Crystal record: Ag6TiMn2F18 (P-3m1)

The starting structure is that of Na2TiF6 (P-3m1), with the Ti on one of its sites replaced by Mn, and Na replaced by Ag.

VASP relaxed the atoms and the lattice in PBE+U, with PBE PAW potentials (F, Ti_pv, Mn_pv, Ag), a 520 eV cutoff, Gaussian smearing of 0.05 eV, U = 3.9 eV on Mn d and 3×3×5 k-points along the computed cell's own vectors. r2SCAN was run once at that geometry, with no U, from the same starting spins. The spins are collinear and spin–orbit coupling is left out, so no moment has an orbital part. An atom's moment is the part within a sphere round it, so the atoms' moments needn't add up to the cell's. In a test, such moments on V to Ni lay typically 0.2 to 0.4 μB from measured ordered moments. In a test, a search of spin orders like the one below ended with antiparallel spins for three in four known antiferromagnets, and with parallel ones for seven in eight ferromagnets.

Computing times, on virtual CPUs of a shared Intel Xeon server
Method | k-points | Work | Runs | Total CPU time
PBE+U (VASP) | 3×3×5 | 1 cell of 27 atoms, relaxed | 3 | 2.2 h
r2SCAN (VASP) | 3×3×5 | 1 cell of 27 atoms, fixed geometry | 1 | 2.1 h
A total includes any relaxation, mostly from another method's geometry, and further runs for band edges, spin states, other properties or references, whose cells and meshes can differ.

The PBE+U formation energy is against the pure elements, each relaxed by the same method but with no U on Mn. It includes the fitted corrections of Wang et al. (2021) that the Materials Project uses: −0.462 eV for each F and −1.668 eV for each Mn. In a test on known compounds, such values lay typically 0.05 eV per atom from measured enthalpies, and over 0.18 in one case of ten. It doesn't show whether the crystal is stable against other compounds.

Property | Method and value
Net spin moment of the 27-atom cell | PBE+U gives 6.00 μB, r2SCAN gives 6.00 μB
Formation energy | PBE+U gives −2.214 eV/atom
Volume | PBE+U gives 15.30 Å³ per atom

In PBE+U the state given has parallel spins, and a gap at the computed k-points. Its spins started with sizes of 0.6 μB on Ti and 5 μB on Mn. The crystal was first relaxed from a start with parallel spins, and one other pattern of signs was then tried at that geometry. The first state is the one given. The other had antiparallel spins that cancel, and lay 3 meV per atom of Mn above it. So small a difference leaves the true order open. The relaxation kept the symmetry of the atoms and their starting spins. Any distortions of under 0.02 Å were then averaged out.

The crystal is trigonal, P-3m1 (No. 164), with a = 9.925 Å, c = 4.843 Å. These and the sites are of the conventional cell, and the computed one has 27 atoms.

Element | Site | Position | Spin moment in PBE+U (μB) | Spin moment in r2SCAN (μB)
F | 6i | 0.1538, 0.5769, 0.3156 | −0.02 | 0.01
F | 6i | 0.4866, 0.2433, 0.2414 | −0.03 | 0.00
F | 6i | 0.0926, 0.1853, 0.2142 | 0.00 | 0.00
Ti | 1a | 0, 0, 0 | 0.00 | 0.00
Mn | 2d | 2/3, 1/3, 0.4678 | 3.28 | 3.02
Ag | 6g | 0, 0.3554, 0 | −0.06 | −0.04